Relaxed structures: FePd3

In FePd3, one Pd atom in 24 was replaced by Be, Ca or Y. All runs used one cell of 32 atoms, in which the atoms and the lattice relaxed.

Be substituting for Pd in FePd3 (Pm-3m), 1 in 24, spin-polarized, relaxed in r2SCAN:
{"group": "P4/mmm", "cell": {"a": 7.772, "c": 7.536}, "sites": [["Be", "1a", 0, 0, 0], ["Fe", "4j", 0.2543, 0.2543, 0], ["Fe", "4k", 0.2484, 0.2484, 0.5], ["Pd", "1b", 0, 0, 0.5], ["Pd", "1c", 0.5, 0.5, 0], ["Pd", "1d", 0.5, 0.5, 0.5], ["Pd", "2e", 0, 0.5, 0.5], ["Pd", "2f", 0, 0.5, 0], ["Pd", "8s", 0, 0.2437, 0.2361], ["Pd", "8t", 0.2485, 0.5, 0.2515]]}

Be substituting for Pd in FePd3 (Pm-3m), 1 in 24, spin-polarized, relaxed in PBEsol:
{"group": "P4/mmm", "cell": {"a": 7.688, "c": 7.493}, "sites": [["Be", "1a", 0, 0, 0], ["Fe", "4j", 0.2536, 0.2536, 0], ["Fe", "4k", 0.2482, 0.2482, 0.5], ["Pd", "1b", 0, 0, 0.5], ["Pd", "1c", 0.5, 0.5, 0], ["Pd", "1d", 0.5, 0.5, 0.5], ["Pd", "2e", 0, 0.5, 0.5], ["Pd", "2f", 0, 0.5, 0], ["Pd", "8s", 0, 0.2443, 0.2374], ["Pd", "8t", 0.2486, 0.5, 0.2514]]}

Ca substituting for Pd in FePd3 (Pm-3m), 1 in 24, spin-polarized, relaxed in r2SCAN:
{"group": "P4/mmm", "cell": {"a": 7.819, "c": 7.688}, "sites": [["Ca", "1a", 0, 0, 0], ["Fe", "4j", 0.2656, 0.2656, 0], ["Fe", "4k", 0.2486, 0.2486, 0.5], ["Pd", "1b", 0, 0, 0.5], ["Pd", "1c", 0.5, 0.5, 0], ["Pd", "1d", 0.5, 0.5, 0.5], ["Pd", "2e", 0, 0.5, 0.5], ["Pd", "2f", 0, 0.5, 0], ["Pd", "8s", 0, 0.2537, 0.2512], ["Pd", "8t", 0.2501, 0.5, 0.2524]]}

Ca substituting for Pd in FePd3 (Pm-3m), 1 in 24, spin-polarized, relaxed in PBEsol:
{"group": "P4/mmm", "cell": {"a": 7.724, "c": 7.649}, "sites": [["Ca", "1a", 0, 0, 0], ["Fe", "4j", 0.2639, 0.2639, 0], ["Fe", "4k", 0.249, 0.249, 0.5], ["Pd", "1b", 0, 0, 0.5], ["Pd", "1c", 0.5, 0.5, 0], ["Pd", "1d", 0.5, 0.5, 0.5], ["Pd", "2e", 0, 0.5, 0.5], ["Pd", "2f", 0, 0.5, 0], ["Pd", "8s", 0, 0.2536, 0.2518], ["Pd", "8t", 0.25, 0.5, 0.2521]]}

Y substituting for Pd in FePd3 (Pm-3m), 1 in 24, spin-polarized, relaxed in r2SCAN:
{"group": "P4/mmm", "cell": {"a": 7.813, "c": 7.729}, "sites": [["Fe", "4j", 0.2678, 0.2678, 0], ["Fe", "4k", 0.2492, 0.2492, 0.5], ["Pd", "1b", 0, 0, 0.5], ["Pd", "1c", 0.5, 0.5, 0], ["Pd", "1d", 0.5, 0.5, 0.5], ["Pd", "2e", 0, 0.5, 0.5], ["Pd", "2f", 0, 0.5, 0], ["Pd", "8s", 0, 0.2538, 0.2513], ["Pd", "8t", 0.25, 0.5, 0.2539], ["Y", "1a", 0, 0, 0]]}

Y substituting for Pd in FePd3 (Pm-3m), 1 in 24, spin-polarized, relaxed in PBEsol:
{"group": "P4/mmm", "cell": {"a": 7.731, "c": 7.659}, "sites": [["Fe", "4j", 0.2647, 0.2647, 0], ["Fe", "4k", 0.2494, 0.2494, 0.5], ["Pd", "1b", 0, 0, 0.5], ["Pd", "1c", 0.5, 0.5, 0], ["Pd", "1d", 0.5, 0.5, 0.5], ["Pd", "2e", 0, 0.5, 0.5], ["Pd", "2f", 0, 0.5, 0], ["Pd", "8s", 0, 0.2542, 0.2515], ["Pd", "8t", 0.2501, 0.5, 0.2524], ["Y", "1a", 0, 0, 0]]}
